Crystal record: Fe3Ni3AlSb (Amm2)

The starting structure is that of Ni3Sn (P6_3/mmc), with Sn replaced by equal parts of Al and Sb and half of the Ni replaced by Fe in one ordered arrangement.

Method
Structure relaxed by PBEsol in the program VASP. Also run on that structure: r2SCAN (VASP). Relaxed separately: the machine-learned potential SevenNet-l3i5.

Computing times, on virtual CPUs of a shared server
Method | k-points | One run
PBEsol (VASP) | 9×8×8 | 5.3 min on 2 CPUs
r2SCAN (VASP) | 9×8×8 | 5.2 min on 16 CPUs
SevenNet-l3i5 | n/a | under 1 s on 1 CPU
One run is the wall time to compute the 8-atom cell from scratch, at fixed geometry with those k-points, plus any analysis of its bands, orbitals and charges, which differs between methods.

The density of states is a broadened average over interpolated bands, and can be 20% or more from the value at the Fermi level itself. Bulk Fe3Ni3AlSb was computed with parallel spins. At its relaxed geometry under PBEsol, one antiparallel start ends about 150 meV per magnetic atom higher, and no other order was tried.

Structure
data_Fe3Ni3AlSb
_symmetry_space_group_name_H-M 'Amm2'
_symmetry_Int_Tables_number 38
_cell_length_a 4.12
_cell_length_b 5.122
_cell_length_c 9.098
_cell_angle_alpha 90
_cell_angle_beta 90
_cell_angle_gamma 90
loop_
_atom_site_label
_atom_site_fract_x
_atom_site_fract_y
_atom_site_fract_z
Al1 0 0 0.3377
Fe1 0 0.227 0.08
Fe2 0.5 0 0.1627
Ni1 0.5 0.249 0.4159
Ni2 0 0 0.8394
Sb1 0.5 0 0.6685

Properties
Property | PBEsol | SevenNet-l3i5 | r2SCAN
Formation energy (eV/atom) | −0.147 | −0.179 | n/a
Spin moment per atom (μB) | 0.78 | n/a | 1.02
Volume per atom (Å³) | 12.00 | 12.57 | n/a
Bulk modulus (GPa) | n/a | 159 | n/a
Density of states at E_F (states/eV per atom) | 0.79 | n/a | 0.74

It has no band gap in PBEsol, and the states at the Fermi level are mainly Fe d and Ni d.

Stability
At 0 K, SevenNet-l3i5 finds no imaginary vibration in a supercell of 64 atoms.